Relaxed structures: C2H6N10S2

Biaxial strain was applied to C2H6N10S2 in the (001) plane. Positive strain is tensile. The atoms and the rest of the lattice relaxed, so that the only stress is the imposed one.

C2H6N10S2 (P-1), -1% biaxial strain in the (001) plane, relaxed in HSE06+D3 (VASP):
{"group": "P-1", "cell": {"a": 5.383, "b": 5.766, "c": 7.161, "alpha": 92.26, "beta": 96.05, "gamma": 107.34}, "sites": [["C", "2i", 0.0808, 0.9204, 0.0118], ["H", "2i", 0.26, 0.2964, 0.4774], ["H", "2i", 0.4272, 0.7153, 0.5491], ["H", "2i", 0.4911, 0.6376, 0.3337], ["N", "2i", 0.1681, 0.8508, 0.1737], ["N", "2i", 0.1714, 0.8172, 0.8709], ["N", "2i", 0.3094, 0.7076, 0.1289], ["N", "2i", 0.314, 0.6844, 0.9491], ["N", "2i", 0.4613, 0.3761, 0.5218], ["S", "2i", 0.1388, 0.8427, 0.6348]]}

C2H6N10S2 (P-1), -1% biaxial strain in the (001) plane, relaxed in rVV10 (our DFT code):
{"group": "P-1", "cell": {"a": 5.422, "b": 5.764, "c": 7.136, "alpha": 93.06, "beta": 94.92, "gamma": 108.37}, "sites": [["C", "2i", 0.0799, 0.9208, 0.0117], ["H", "2i", 0.2477, 0.3015, 0.4841], ["H", "2i", 0.4442, 0.7272, 0.5463], ["H", "2i", 0.4981, 0.6324, 0.3286], ["N", "2i", 0.1619, 0.8499, 0.1755], ["N", "2i", 0.1746, 0.8187, 0.8677], ["N", "2i", 0.3052, 0.7053, 0.1286], ["N", "2i", 0.316, 0.6832, 0.9456], ["N", "2i", 0.4519, 0.3745, 0.5256], ["S", "2i", 0.1484, 0.8464, 0.6271]]}

C2H6N10S2 (P-1), -1% biaxial strain in the (001) plane, relaxed in r2SCAN+D3(BJ) (our DFT code):
{"group": "P-1", "cell": {"a": 5.38, "b": 5.73, "c": 7.089, "alpha": 92.67, "beta": 94.6, "gamma": 108.66}, "sites": [["C", "2i", 0.08, 0.9211, 0.0122], ["H", "2i", 0.2478, 0.301, 0.4818], ["H", "2i", 0.4431, 0.7251, 0.5479], ["H", "2i", 0.4984, 0.3638, 0.6689], ["N", "2i", 0.1632, 0.8518, 0.1758], ["N", "2i", 0.1744, 0.8182, 0.8691], ["N", "2i", 0.3056, 0.7082, 0.1296], ["N", "2i", 0.3153, 0.6847, 0.9475], ["N", "2i", 0.4515, 0.3745, 0.5241], ["S", "2i", 0.1485, 0.8435, 0.6299]]}

C2H6N10S2 (P-1), -0.5% biaxial strain in the (001) plane, relaxed in HSE06+D3 (VASP):
{"group": "P-1", "cell": {"a": 5.41, "b": 5.795, "c": 7.151, "alpha": 92.25, "beta": 96.23, "gamma": 107.34}, "sites": [["C", "2i", 0.0806, 0.9209, 0.0123], ["H", "2i", 0.2619, 0.2961, 0.475], ["H", "2i", 0.4257, 0.7127, 0.5519], ["H", "2i", 0.49, 0.6403, 0.3356], ["N", "2i", 0.1681, 0.8529, 0.1749], ["N", "2i", 0.1707, 0.8175, 0.8718], ["N", "2i", 0.3089, 0.7104, 0.1309], ["N", "2i", 0.3131, 0.6862, 0.951], ["N", "2i", 0.4623, 0.376, 0.5201], ["S", "2i", 0.1377, 0.8411, 0.635]]}

C2H6N10S2 (P-1), -0.5% biaxial strain in the (001) plane, relaxed in rVV10 (our DFT code):
{"group": "P-1", "cell": {"a": 5.449, "b": 5.793, "c": 7.111, "alpha": 93.21, "beta": 95.0, "gamma": 108.37}, "sites": [["C", "2i", 0.0796, 0.9213, 0.0119], ["H", "2i", 0.2491, 0.3016, 0.4832], ["H", "2i", 0.4436, 0.7257, 0.5481], ["H", "2i", 0.4972, 0.6334, 0.3292], ["N", "2i", 0.1614, 0.8512, 0.1764], ["N", "2i", 0.174, 0.8194, 0.8675], ["N", "2i", 0.3041, 0.7074, 0.1295], ["N", "2i", 0.3149, 0.685, 0.9458], ["N", "2i", 0.4524, 0.3747, 0.5246], ["S", "2i", 0.1481, 0.846, 0.6259]]}

C2H6N10S2 (P-1), -0.5% biaxial strain in the (001) plane, relaxed in r2SCAN+D3(BJ) (our DFT code):
{"group": "P-1", "cell": {"a": 5.407, "b": 5.759, "c": 7.067, "alpha": 92.77, "beta": 94.7, "gamma": 108.66}, "sites": [["C", "2i", 0.0798, 0.9217, 0.0124], ["H", "2i", 0.2492, 0.3011, 0.4805], ["H", "2i", 0.4423, 0.7234, 0.5499], ["H", "2i", 0.4992, 0.3622, 0.6679], ["N", "2i", 0.1629, 0.8534, 0.1768], ["N", "2i", 0.1738, 0.8189, 0.8691], ["N", "2i", 0.3048, 0.7106, 0.1308], ["N", "2i", 0.3144, 0.6866, 0.9481], ["N", "2i", 0.4521, 0.3746, 0.5229], ["S", "2i", 0.148, 0.8431, 0.629]]}

C2H6N10S2 (P-1), +0.5% biaxial strain in the (001) plane, relaxed in HSE06+D3 (VASP):
{"group": "P-1", "cell": {"a": 5.464, "b": 5.853, "c": 7.116, "alpha": 92.43, "beta": 96.47, "gamma": 107.35}, "sites": [["C", "2i", 0.0801, 0.9219, 0.0128], ["H", "2i", 0.2653, 0.2962, 0.4731], ["H", "2i", 0.4242, 0.7088, 0.5555], ["H", "2i", 0.4869, 0.6425, 0.3374], ["N", "2i", 0.1675, 0.8562, 0.1769], ["N", "2i", 0.1692, 0.8184, 0.8722], ["N", "2i", 0.3071, 0.715, 0.1336], ["N", "2i", 0.3108, 0.6894, 0.9528], ["N", "2i", 0.464, 0.3765, 0.5181], ["S", "2i", 0.1362, 0.8392, 0.6337]]}

C2H6N10S2 (P-1), +0.5% biaxial strain in the (001) plane, relaxed in rVV10 (our DFT code):
{"group": "P-1", "cell": {"a": 5.504, "b": 5.851, "c": 7.065, "alpha": 93.35, "beta": 95.12, "gamma": 108.37}, "sites": [["C", "2i", 0.0792, 0.9224, 0.0123], ["H", "2i", 0.2518, 0.3019, 0.4807], ["H", "2i", 0.4422, 0.7221, 0.5523], ["H", "2i", 0.4959, 0.6368, 0.3313], ["N", "2i", 0.1611, 0.8547, 0.1784], ["N", "2i", 0.1726, 0.8205, 0.8674], ["N", "2i", 0.3028, 0.7125, 0.132], ["N", "2i", 0.3128, 0.6886, 0.9471], ["N", "2i", 0.4536, 0.3749, 0.5223], ["S", "2i", 0.1469, 0.8446, 0.6238]]}

C2H6N10S2 (P-1), +0.5% biaxial strain in the (001) plane, relaxed in r2SCAN+D3(BJ) (our DFT code):
{"group": "P-1", "cell": {"a": 5.462, "b": 5.817, "c": 7.032, "alpha": 92.91, "beta": 94.94, "gamma": 108.66}, "sites": [["C", "2i", 0.0794, 0.9227, 0.0129], ["H", "2i", 0.2529, 0.3004, 0.4782], ["H", "2i", 0.4395, 0.7191, 0.554], ["H", "2i", 0.4978, 0.6408, 0.3343], ["N", "2i", 0.1623, 0.8565, 0.1786], ["N", "2i", 0.1725, 0.8201, 0.8693], ["N", "2i", 0.3032, 0.7153, 0.1333], ["N", "2i", 0.3123, 0.6903, 0.9497], ["N", "2i", 0.4542, 0.3748, 0.5206], ["S", "2i", 0.1465, 0.842, 0.6275]]}

C2H6N10S2 (P-1), +1% biaxial strain in the (001) plane, relaxed in HSE06+D3 (VASP):
{"group": "P-1", "cell": {"a": 5.492, "b": 5.882, "c": 7.106, "alpha": 92.44, "beta": 96.69, "gamma": 107.34}, "sites": [["C", "2i", 0.0799, 0.9225, 0.0134], ["H", "2i", 0.2667, 0.2965, 0.4707], ["H", "2i", 0.4234, 0.7062, 0.5584], ["H", "2i", 0.4858, 0.645, 0.3394], ["N", "2i", 0.1674, 0.8583, 0.1782], ["N", "2i", 0.1684, 0.8186, 0.8731], ["N", "2i", 0.3064, 0.7177, 0.1358], ["N", "2i", 0.3096, 0.6909, 0.9548], ["N", "2i", 0.4647, 0.3765, 0.5162], ["S", "2i", 0.1353, 0.8375, 0.6339]]}

C2H6N10S2 (P-1), +1% biaxial strain in the (001) plane, relaxed in rVV10 (our DFT code):
{"group": "P-1", "cell": {"a": 5.532, "b": 5.88, "c": 7.047, "alpha": 93.47, "beta": 95.26, "gamma": 108.37}, "sites": [["C", "2i", 0.0789, 0.9228, 0.0125], ["H", "2i", 0.2537, 0.3014, 0.48], ["H", "2i", 0.4409, 0.7202, 0.5541], ["H", "2i", 0.494, 0.6377, 0.3321], ["N", "2i", 0.1605, 0.8558, 0.1792], ["N", "2i", 0.1719, 0.821, 0.8674], ["N", "2i", 0.3016, 0.7143, 0.1331], ["N", "2i", 0.3115, 0.6901, 0.9476], ["N", "2i", 0.4547, 0.375, 0.5213], ["S", "2i", 0.1462, 0.8442, 0.6229]]}

C2H6N10S2 (P-1), +1% biaxial strain in the (001) plane, relaxed in r2SCAN+D3(BJ) (our DFT code):
{"group": "P-1", "cell": {"a": 5.489, "b": 5.846, "c": 7.008, "alpha": 93.08, "beta": 94.98, "gamma": 108.66}, "sites": [["C", "2i", 0.0792, 0.9232, 0.013], ["H", "2i", 0.2542, 0.3007, 0.4777], ["H", "2i", 0.4393, 0.7179, 0.5553], ["H", "2i", 0.497, 0.6411, 0.3347], ["N", "2i", 0.1618, 0.8578, 0.1794], ["N", "2i", 0.1721, 0.821, 0.8689], ["N", "2i", 0.3023, 0.7175, 0.134], ["N", "2i", 0.3114, 0.6922, 0.9498], ["N", "2i", 0.4547, 0.3751, 0.5199], ["S", "2i", 0.1464, 0.8419, 0.6262]]}

C2H6N10S2 (P-1), +1% biaxial strain in the (001) plane, other dimensions held, relaxed in HSE06+D3 (VASP):
{"group": "P-1", "cell": {"a": 5.492, "b": 5.883, "c": 7.138, "alpha": 92.41, "beta": 96.47, "gamma": 107.34}, "sites": [["C", "2i", 0.0799, 0.9225, 0.0131], ["H", "2i", 0.2687, 0.2953, 0.4717], ["H", "2i", 0.4208, 0.7053, 0.5571], ["H", "2i", 0.4851, 0.6437, 0.3393], ["N", "2i", 0.1677, 0.8587, 0.1771], ["N", "2i", 0.168, 0.8183, 0.8732], ["N", "2i", 0.3067, 0.718, 0.1346], ["N", "2i", 0.3094, 0.6908, 0.9543], ["N", "2i", 0.466, 0.3767, 0.5169], ["S", "2i", 0.1343, 0.8368, 0.635]]}

C2H6N10S2 (P-1), +1% biaxial strain in the (001) plane, other dimensions held, relaxed in rVV10 (our DFT code):
{"group": "P-1", "cell": {"a": 5.532, "b": 5.882, "c": 7.078, "alpha": 93.49, "beta": 95.02, "gamma": 108.36}, "sites": [["C", "2i", 0.079, 0.9229, 0.0122], ["H", "2i", 0.2552, 0.3003, 0.4807], ["H", "2i", 0.4384, 0.7195, 0.5525], ["H", "2i", 0.494, 0.6362, 0.3318], ["N", "2i", 0.1612, 0.8565, 0.178], ["N", "2i", 0.1716, 0.8208, 0.8673], ["N", "2i", 0.3024, 0.715, 0.1315], ["N", "2i", 0.3116, 0.6903, 0.9467], ["N", "2i", 0.4558, 0.3753, 0.522], ["S", "2i", 0.145, 0.8436, 0.6238]]}

C2H6N10S2 (P-1), +1% biaxial strain in the (001) plane, other dimensions held, relaxed in r2SCAN+D3(BJ) (our DFT code):
{"group": "P-1", "cell": {"a": 5.489, "b": 5.847, "c": 7.053, "alpha": 92.82, "beta": 94.89, "gamma": 108.66}, "sites": [["C", "2i", 0.0792, 0.9233, 0.0129], ["H", "2i", 0.2574, 0.2979, 0.4769], ["H", "2i", 0.4338, 0.715, 0.555], ["H", "2i", 0.4958, 0.6419, 0.3357], ["N", "2i", 0.163, 0.8589, 0.1784], ["N", "2i", 0.1711, 0.8203, 0.8699], ["N", "2i", 0.3034, 0.7184, 0.1335], ["N", "2i", 0.3111, 0.692, 0.9504], ["N", "2i", 0.4571, 0.3749, 0.5196], ["S", "2i", 0.1438, 0.8403, 0.6285]]}
